Relaxed structures: CaTaNb2O6

Biaxial strain was applied to CaTaNb2O6 in the (100) plane. Positive strain is tensile. Indices refer to the conventional cell of the ordered crystal (Amm2). The atoms and the rest of the lattice relaxed, so that the only stress is the imposed one.

CaTaNb2O6 (Amm2), -1.5% biaxial strain in the (100) plane, relaxed in PBEsol (Quantum ESPRESSO):
{"group": "Amm2", "cell": {"a": 2.915, "b": 11.516, "c": 7.213}, "sites": [["Ca", "2a", 0, 0, 0.1205], ["Nb", "4e", 0.5, 0.2378, 0.7305], ["O", "4d", 0, 0.1098, 0.6479], ["O", "4e", 0.5, 0.1047, 0.315], ["O", "4e", 0.5, 0.1752, 0.9812], ["Ta", "2b", 0.5, 0, 0.5303]]}

CaTaNb2O6 (Amm2), -3% biaxial strain in the (100) plane, relaxed in PBEsol (Quantum ESPRESSO):
{"group": "Amm2", "cell": {"a": 2.955, "b": 11.341, "c": 7.103}, "sites": [["Ca", "2b", 0.5, 0, 0.885], ["Nb", "4d", 0, 0.2366, 0.2707], ["O", "4d", 0, 0.1048, 0.6831], ["O", "4d", 0, 0.1691, 0.019], ["O", "4e", 0.5, 0.1098, 0.353], ["Ta", "2a", 0, 0, 0.4634]]}

CaTaNb2O6 (Amm2), -4.5% biaxial strain in the (100) plane, relaxed in PBEsol (Quantum ESPRESSO):
{"group": "Amm2", "cell": {"a": 2.994, "b": 11.165, "c": 6.993}, "sites": [["Ca", "2a", 0, 0, 0.1095], ["Nb", "4e", 0.5, 0.236, 0.7275], ["O", "4d", 0, 0.1102, 0.647], ["O", "4e", 0.5, 0.1046, 0.3191], ["O", "4e", 0.5, 0.1632, 0.9804], ["Ta", "2b", 0.5, 0, 0.5424]]}

CaTaNb2O6 (Amm2), -4.5% biaxial strain in the (100) plane, other dimensions held, relaxed in PBEsol (Quantum ESPRESSO):
{"group": "Amm2", "cell": {"a": 2.89, "b": 11.165, "c": 6.993}, "sites": [["Ca", "2a", 0, 0, 0.1044], ["Nb", "4e", 0.5, 0.2384, 0.7277], ["O", "4d", 0, 0.1103, 0.6506], ["O", "4e", 0.5, 0.104, 0.3189], ["O", "4e", 0.5, 0.1634, 0.9802], ["Ta", "2b", 0.5, 0, 0.541]]}
